Relaxed structures: W

In pure W, a fraction x of the W atoms was replaced by Fe. Every composition used one cell of 4 atoms, and the atoms and the lattice relaxed.

FeW (Pm-3m), spin-polarized, relaxed in PBEsol (VASP):
{"group": "Pm-3m", "cell": {"a": 2.977}, "sites": [["Fe", "1a", 0, 0, 0], ["W", "1b", 0.5, 0.5, 0.5]]}

FeW (Pm-3m), spin-polarized, relaxed in PBE (Quantum ESPRESSO):
{"group": "Pm-3m", "cell": {"a": 3.012}, "sites": [["Fe", "1a", 0, 0, 0], ["W", "1b", 0.5, 0.5, 0.5]]}
